Relaxed structures: Pb2Sn2SSe3

In Pb2Sn2SSe3, a fraction x of the Se atoms was replaced by Te. Every composition used one cell of 16 atoms with 6 of these sites, and the atoms and the lattice relaxed.

Pb2Sn2SSe3 (C2/m), relaxed in r2SCAN (VASP):
{"group": "C2/m", "cell": {"a": 7.414, "b": 4.278, "c": 14.196, "beta": 100.01}, "sites": [["Pb", "4i", 0.1264, 0.5, 0.8787], ["S", "2a", 0, 0, 0], ["Se", "2d", 0, 0.5, 0.5], ["Se", "4i", 0.249, 0, 0.747], ["Sn", "4i", 0.1252, 0, 0.3761]]}

Pb2Sn2SSe3 (C2/m), relaxed in PBEsol (VASP):
{"group": "C2/m", "cell": {"a": 7.316, "b": 4.221, "c": 14.013, "beta": 99.98}, "sites": [["Pb", "4i", 0.1265, 0.5, 0.879], ["S", "2a", 0, 0, 0], ["Se", "2d", 0, 0.5, 0.5], ["Se", "4i", 0.249, 0, 0.7469], ["Sn", "4i", 0.1252, 0, 0.3762]]}

Pb2Sn2SSe3 (C2/m), relaxed in vdW-DF3-opt1 (Quantum ESPRESSO):
{"group": "C2/m", "cell": {"a": 7.351, "b": 4.241, "c": 14.077, "beta": 100.0}, "sites": [["Pb", "4i", 0.1265, 0.5, 0.8793], ["S", "2a", 0, 0, 0], ["Se", "2d", 0, 0.5, 0.5], ["Se", "4i", 0.2492, 0, 0.7476], ["Sn", "4i", 0.1251, 0, 0.3758]]}

Pb4Sn4S2TeSe5 (Pm), relaxed in PBEsol (VASP):
{"group": "Pm", "cell": {"a": 7.367, "b": 4.253, "c": 14.112, "beta": 99.93}, "sites": [["Pb", "1a", 0.3817, 0, 0.1139], ["Pb", "1a", 0.6292, 0, 0.8772], ["Pb", "1b", 0.1252, 0.5, 0.8788], ["Pb", "1b", 0.864, 0.5, 0.1178], ["S", "1a", 0.9963, 0, 0.9983], ["S", "1b", 0.4965, 0.5, 0.9913], ["Se", "1a", 0.2461, 0, 0.7459], ["Se", "1a", 0.4975, 0, 0.4993], ["Se", "1a", 0.7484, 0, 0.2522], ["Se", "1b", 0.0016, 0.5, 0.5065], ["Se", "1b", 0.7482, 0.5, 0.7458], ["Sn", "1a", 0.1229, 0, 0.3868], ["Sn", "1a", 0.8777, 0, 0.6282], ["Sn", "1b", 0.3783, 0.5, 0.6255], ["Sn", "1b", 0.6365, 0.5, 0.38], ["Te", "1b", 0.2497, 0.5, 0.2525]]}

Pb4Sn4S2TeSe5 (Pm), relaxed in vdW-DF3-opt1 (Quantum ESPRESSO):
{"group": "Pm", "cell": {"a": 7.411, "b": 4.275, "c": 14.181, "beta": 99.92}, "sites": [["Pb", "1a", 0.384, 0, 0.1143], ["Pb", "1a", 0.6312, 0, 0.8776], ["Pb", "1b", 0.127, 0.5, 0.8791], ["Pb", "1b", 0.8654, 0.5, 0.1171], ["S", "1a", 0.9938, 0, 0.9983], ["S", "1b", 0.4936, 0.5, 0.9912], ["Se", "1a", 0.2444, 0, 0.7469], ["Se", "1a", 0.4957, 0, 0.4994], ["Se", "1a", 0.746, 0, 0.2513], ["Se", "1b", 0.7459, 0.5, 0.7463], ["Se", "1b", 0.9989, 0.5, 0.5062], ["Sn", "1a", 0.1263, 0, 0.387], ["Sn", "1a", 0.8809, 0, 0.6288], ["Sn", "1b", 0.3812, 0.5, 0.6259], ["Sn", "1b", 0.6384, 0.5, 0.379], ["Te", "1b", 0.2472, 0.5, 0.2516]]}

Pb4Sn4S2Te3Se3 (P2/m), unstable to distortion according to a learned potential, relaxed in PBEsol (VASP):
{"group": "P2/m", "cell": {"a": 7.481, "b": 4.32, "c": 14.34, "beta": 99.88}, "sites": [["Pb", "2m", 0.3634, 0, 0.117], ["Pb", "2n", 0.1212, 0.5, 0.8875], ["S", "1a", 0, 0, 0], ["S", "1e", 0.5, 0.5, 0], ["Se", "1f", 0, 0.5, 0.5], ["Se", "2n", 0.251, 0.5, 0.2524], ["Sn", "2m", 0.1227, 0, 0.3748], ["Sn", "2n", 0.3747, 0.5, 0.6267], ["Te", "1g", 0.5, 0, 0.5], ["Te", "2m", 0.2517, 0, 0.7546]]}

Pb4Sn4S2Te3Se3 (P2/m), unstable to distortion according to a learned potential, relaxed in vdW-DF3-opt1 (Quantum ESPRESSO):
{"group": "P2/m", "cell": {"a": 7.516, "b": 4.343, "c": 14.399, "beta": 99.88}, "sites": [["Pb", "2m", 0.3635, 0, 0.1168], ["Pb", "2n", 0.1212, 0.5, 0.8876], ["S", "1a", 0, 0, 0], ["S", "1e", 0.5, 0.5, 0], ["Se", "1f", 0, 0.5, 0.5], ["Se", "2n", 0.2508, 0.5, 0.2516], ["Sn", "2m", 0.1227, 0, 0.3746], ["Sn", "2n", 0.375, 0.5, 0.6271], ["Te", "1g", 0.5, 0, 0.5], ["Te", "2m", 0.2518, 0, 0.7551]]}

Pb4Sn4S2Te5Se (P2/m), relaxed in PBEsol (VASP):
{"group": "P2/m", "cell": {"a": 7.57, "b": 4.374, "c": 14.521, "beta": 99.92}, "sites": [["Pb", "2m", 0.3682, 0, 0.1114], ["Pb", "2n", 0.1279, 0.5, 0.89], ["S", "1a", 0, 0, 0], ["S", "1e", 0.5, 0.5, 0], ["Se", "1f", 0, 0.5, 0.5], ["Sn", "2m", 0.1169, 0, 0.3808], ["Sn", "2n", 0.365, 0.5, 0.6238], ["Te", "1g", 0.5, 0, 0.5], ["Te", "2m", 0.2515, 0, 0.7547], ["Te", "2n", 0.2509, 0.5, 0.2531]]}

Pb4Sn4S2Te5Se (P2/m), relaxed in vdW-DF3-opt1 (Quantum ESPRESSO):
{"group": "P2/m", "cell": {"a": 7.614, "b": 4.392, "c": 14.602, "beta": 99.99}, "sites": [["Pb", "2m", 0.3683, 0, 0.1113], ["Pb", "2n", 0.128, 0.5, 0.8902], ["S", "1a", 0, 0, 0], ["S", "1e", 0.5, 0.5, 0], ["Se", "1f", 0, 0.5, 0.5], ["Sn", "2m", 0.117, 0, 0.3803], ["Sn", "2n", 0.3651, 0.5, 0.624], ["Te", "1g", 0.5, 0, 0.5], ["Te", "2m", 0.2517, 0, 0.7552], ["Te", "2n", 0.2506, 0.5, 0.2523]]}

Pb2Sn2STe3 (C2/m), relaxed in r2SCAN (VASP):
{"group": "C2/m", "cell": {"a": 7.74, "b": 4.467, "c": 14.783, "beta": 100.03}, "sites": [["Pb", "4i", 0.1303, 0.5, 0.8906], ["S", "2a", 0, 0, 0], ["Sn", "4i", 0.1241, 0, 0.3724], ["Te", "2d", 0, 0.5, 0.5], ["Te", "4i", 0.2486, 0.5, 0.2456]]}

Pb2Sn2STe3 (C2/m), relaxed in PBEsol (VASP):
{"group": "C2/m", "cell": {"a": 7.63, "b": 4.402, "c": 14.621, "beta": 99.99}, "sites": [["Pb", "4i", 0.1307, 0.5, 0.8913], ["S", "2a", 0, 0, 0], ["Sn", "4i", 0.1238, 0, 0.3722], ["Te", "2d", 0, 0.5, 0.5], ["Te", "4i", 0.2484, 0.5, 0.2452]]}

Pb2Sn2STe3 (C2/m), relaxed in vdW-DF3-opt1 (Quantum ESPRESSO):
{"group": "C2/m", "cell": {"a": 7.678, "b": 4.431, "c": 14.658, "beta": 100.03}, "sites": [["Pb", "4i", 0.1306, 0.5, 0.8915], ["S", "2a", 0, 0, 0], ["Sn", "4i", 0.1238, 0, 0.3719], ["Te", "2d", 0, 0.5, 0.5], ["Te", "4i", 0.2483, 0.5, 0.2446]]}
